Computed properties of Sc3S4 (Cmmm)

The starting structure is a calculated one from the Alexandria database (agm005533708).

Method
The geometry is from r2SCAN (VASP, 450 eV cutoff) under symmetry constraints. Single-point runs followed with the hybrid HSE06 (VASP). Values from PBEsol (VASP) and the machine-learned potential SevenNet-0 follow a separate relaxation.

Computing times, on virtual CPUs of a shared Intel Xeon server
Method | k-points | One run
r2SCAN (VASP) | 6×6×10 | not given
r2SCAN (GPAW) | 6×6×10 | 4.2 min on 6 CPUs
PBEsol (VASP) | 6×6×10 | not given
LAK (VASP) | 6×6×10 | not given
HSE06 (VASP) | 6×6×10 | not given
HSE12s (VASP) | 6×6×10 | not given
SevenNet-0 | n/a | under 1 s on 1 CPU
One run is the wall time to compute the 7-atom cell from scratch, at fixed geometry with those k-points, plus any analysis of its bands, orbitals and charges, which differs between methods. HSE06 (VASP) takes its exact exchange from every second k-point along each axis.

The formation energy's elemental references include the S8 molecule. HSE06 tends to make a metal's bands too wide and its moments too large, so a GGA is often nearer to measurement. The density of states is a broadened average over interpolated bands, and can be 20% or more from the value at the Fermi level itself.

Properties
Method | Formation energy (eV/atom) | Bulk modulus (GPa) | Density of states within 0.4 eV of E_F (states/eV per atom) | Shear modulus (GPa)
r2SCAN | −2.223 | n/a | 0.28 | n/a
PBEsol | −2.023 | 79 | 0.27 | 55
SevenNet-0 | −1.946 | 63 | n/a | 32
HSE06 | n/a | n/a | 0.22 | n/a

Stability
At 0 K, PBEsol finds no imaginary vibration at the zone centre.

Structure
The crystal is orthorhombic (Cmmm). Its primitive cell in JSON:
{"lattice_angstrom": [[3.7061, -5.1279, 0.0], [3.7061, 5.1279, 0.0], [0.0, 0.0, 3.6843]], "species": ["S", "S", "S", "S", "Sc", "Sc", "Sc"], "fractional": [[0.2427, 0.2427, 0.5], [0.7573, 0.7573, 0.5], [0.7471, 0.2529, 0.0], [0.2529, 0.7471, 0.0], [0.0, 0.0, 0.0], [0.0, 0.5, 0.5], [0.5, 0.0, 0.5]]}